Trigonal KGeI3 from first principles

This crystal was derived from CsGeI3 (R3m) by replacing Cs by K.

We optimised the atoms and lattice with plane-wave r2SCAN in VASP, keeping the symmetry. We then ran G0W0@PBE (VASP) on the result. For comparison we relaxed it with PBEsol (VASP) and the machine-learned potential PET-OMat-S.

Computing times, on virtual CPUs of a shared Intel Xeon server
Method | k-points | One run
r2SCAN (VASP) | 5×5×5 | not given
r2SCAN (GPAW) | 5×5×5 | 2.3 min on 2 CPUs
PBEsol (VASP) | 5×5×5 | not given
MS2 (GPAW) | 5×5×5 | 2.1 min on 2 CPUs
HSE06@PBE (GPAW) | 3×3×3 | 34 s on 2 CPUs
G0W0@PBE (VASP) | 2×2×2 | not given
PET-OMat-S | n/a | under 1 s on 1 CPU
One run is the wall time to compute the 5-atom cell from scratch, at fixed geometry with those k-points, plus any analysis of its bands, orbitals and charges, which differs between methods.

A machine-learned potential finds that this structure, once disturbed, distorts and gains at least 24 meV per atom. The G0W0@PBE gap is rough, as its k-mesh is coarse. Spin-orbit coupling is left out of the properties listed below, though the crystal holds I. The formation energy's elemental references include the I2 molecule.

The crystal is trigonal (R3m). Its primitive cell in extended XYZ format, in Å:
5
Lattice="4.138 2.3891 3.7034 -4.138 2.3891 3.7034 0 -4.7782 3.7034" pbc="T T T"
Ge 0 0 5.897
I -2.057 1.187 7.275
I 0 -2.375 7.275
I 2.057 1.187 7.275
K 0 0 0.743

Ge has 6 I at 2.75 to 3.34 Å.

Property | r2SCAN | G0W0@PBE | PBEsol | PET-OMat-S
Band gap (eV) | 1.18 | 1.65 | 0.41 | n/a
Formation energy (eV/atom) | −0.972 | n/a | −0.934 | −0.879
Volume per atom (Å³) | 43.93 | n/a | 39.53 | 46.20
Harmonic-mean electron mass (m_e) | 0.355 | n/a | n/a | n/a
Harmonic-mean hole mass (m_e) | 0.19 | n/a | 0.06 | n/a
Highest TO phonon at Γ (cm⁻¹) | n/a | n/a | 96 | 150

In r2SCAN the gap is direct; the valence edge is mainly I p and Ge s; the conduction edge is mainly Ge p.

At 0 K, PBEsol finds a vibration that is very soft or unstable.